Crystal record: RbAlIn2I6 (R3)

This crystal was built from RbYIn2I6 (R3) by replacing Y by Al.

Structure relaxed by r2SCAN in our DFT code. Also run on that structure: the hybrid HSE06 (VASP) and the hybrid HISS+SOC (our DFT code). Relaxed separately: PBEsol (our DFT code).

Computing times, on virtual CPUs of a shared Intel Xeon server
Method | k-points | One run
r2SCAN (our DFT code) | 4×4×4 | 2.4 min on 2 CPUs
PBEsol (our DFT code) | 4×4×4 | 2 min on 1 CPU
HSE06 (VASP) | 2×2×2 | not given
HISS+SOC (our DFT code) | 2×2×2 | 6.1 min on 4 CPUs
One run is the wall time to compute the 10-atom cell from scratch, at fixed geometry with those k-points, plus any analysis of its bands, orbitals and charges, which differs between methods.

The formation energy's elemental references include the I2 molecule. HISS is a doubly range-separated hybrid on PBE, with exact exchange only at middle range.

Property | Method and value
Band gap (eV) | r2SCAN gives 2.21, HSE06 gives 2.57, PBEsol gives 1.49, HISS+SOC gives 2.77
Formation energy (eV/atom) | r2SCAN gives −0.927, PBEsol gives −0.843
Volume per atom (Å³) | r2SCAN gives 44.69, PBEsol gives 42.58
Harmonic-mean electron mass (m_e) | PBEsol gives 1.602
Harmonic-mean hole mass (m_e) | r2SCAN gives 1.38, PBEsol gives 0.91
Long-wavelength refractive index | r2SCAN gives 2.06, PBEsol gives 2.23

In r2SCAN the valence edge is mainly I p and In s; the conduction edge is mainly Al s and I p.

At 0 K, r2SCAN finds a vibration that is very soft or unstable.

The crystal is trigonal (R3). Its primitive cell in POSCAR format:
RbAlIn2I6
1.0
4.2669 2.4635 7.0862
-4.2669 2.4635 7.0862
0 -4.927 7.0862
Rb Al In I
1 1 2 6
Direct
0.0028 0.0028 0.0028
0.5098 0.5098 0.5098
0.7097 0.7097 0.7097
0.1977 0.1977 0.1977
0.3203 0.8473 0.5992
0.8473 0.5992 0.3203
0.5992 0.3203 0.8473
0.7195 0.1844 0.4077
0.1844 0.4077 0.7195
0.4077 0.7195 0.1844

Al has 6 I at 2.77 to 2.81 Å.